Relaxed structures: CaF2

In CaF2, one Ca atom in 8 was replaced by Zr, Ta or Bi. All runs used one cell of 24 atoms, in which the atoms and the lattice relaxed.

Zr substituting for Ca in CaF2 (Fm-3m), 1 in 8, spin-polarized, relaxed in r2SCAN:
{"group": "Fm-3m", "cell": {"a": 10.877}, "sites": [["Ca", "4b", 0, 0, 0.5], ["Ca", "24d", 0, 0.25, 0.25], ["F", "32f", 0.1251, 0.1251, 0.1251], ["F", "32f", 0.1253, 0.1253, 0.3747], ["Zr", "4a", 0, 0, 0]]}

Zr substituting for Ca in CaF2 (Fm-3m), 1 in 8, spin-polarized, relaxed in PBEsol:
{"group": "Fm-3m", "cell": {"a": 10.825}, "sites": [["Ca", "4b", 0, 0, 0.5], ["Ca", "24d", 0, 0.25, 0.25], ["F", "32f", 0.1246, 0.1246, 0.1246], ["F", "32f", 0.1255, 0.1255, 0.3745], ["Zr", "4a", 0, 0, 0]]}

Zr substituting for Ca in CaF2 (Fm-3m), 1 in 8, spin-polarized, relaxed in r2SCAN+rVV10:
{"group": "Fm-3m", "cell": {"a": 10.828}, "sites": [["Ca", "4b", 0, 0, 0.5], ["Ca", "24d", 0, 0.25, 0.25], ["F", "32f", 0.1251, 0.1251, 0.1251], ["F", "32f", 0.1253, 0.1253, 0.3747], ["Zr", "4a", 0, 0, 0]]}

Ta substituting for Ca in CaF2 (Fm-3m), 1 in 8, spin-polarized, relaxed in r2SCAN:
{"group": "Fm-3m", "cell": {"a": 10.828}, "sites": [["Ca", "4b", 0, 0, 0.5], ["Ca", "24d", 0, 0.25, 0.25], ["F", "32f", 0.1225, 0.1225, 0.1225], ["F", "32f", 0.126, 0.126, 0.374], ["Ta", "4a", 0, 0, 0]]}

Ta substituting for Ca in CaF2 (Fm-3m), 1 in 8, spin-polarized, relaxed in PBEsol:
{"group": "Fm-3m", "cell": {"a": 10.783}, "sites": [["Ca", "4b", 0, 0, 0.5], ["Ca", "24d", 0, 0.25, 0.25], ["F", "32f", 0.1221, 0.1221, 0.1221], ["F", "32f", 0.1262, 0.1262, 0.3738], ["Ta", "4a", 0, 0, 0]]}

Ta substituting for Ca in CaF2 (Fm-3m), 1 in 8, spin-polarized, relaxed in r2SCAN+rVV10:
{"group": "Fm-3m", "cell": {"a": 10.783}, "sites": [["Ca", "4b", 0, 0, 0.5], ["Ca", "24d", 0, 0.25, 0.25], ["F", "32f", 0.1225, 0.1225, 0.1225], ["F", "32f", 0.1261, 0.1261, 0.3739], ["Ta", "4a", 0, 0, 0]]}

Bi substituting for Ca in CaF2 (Fm-3m), 1 in 8, spin-polarized, relaxed in r2SCAN:
{"group": "Fm-3m", "cell": {"a": 11.031}, "sites": [["Bi", "4a", 0, 0, 0], ["Ca", "4b", 0, 0, 0.5], ["Ca", "24d", 0, 0.25, 0.25], ["F", "32f", 0.1241, 0.1241, 0.3759], ["F", "32f", 0.1311, 0.1311, 0.1311]]}

Bi substituting for Ca in CaF2 (Fm-3m), 1 in 8, spin-polarized, relaxed in PBEsol:
{"group": "Fm-3m", "cell": {"a": 10.991}, "sites": [["Bi", "4a", 0, 0, 0], ["Ca", "4b", 0, 0, 0.5], ["Ca", "24d", 0, 0.25, 0.25], ["F", "32f", 0.1241, 0.1241, 0.3759], ["F", "32f", 0.1309, 0.1309, 0.1309]]}

Bi substituting for Ca in CaF2 (Fm-3m), 1 in 8, spin-polarized, relaxed in r2SCAN+rVV10:
{"group": "Fm-3m", "cell": {"a": 10.982}, "sites": [["Bi", "4a", 0, 0, 0], ["Ca", "4b", 0, 0, 0.5], ["Ca", "24d", 0, 0.25, 0.25], ["F", "32f", 0.1241, 0.1241, 0.3759], ["F", "32f", 0.1311, 0.1311, 0.1311]]}
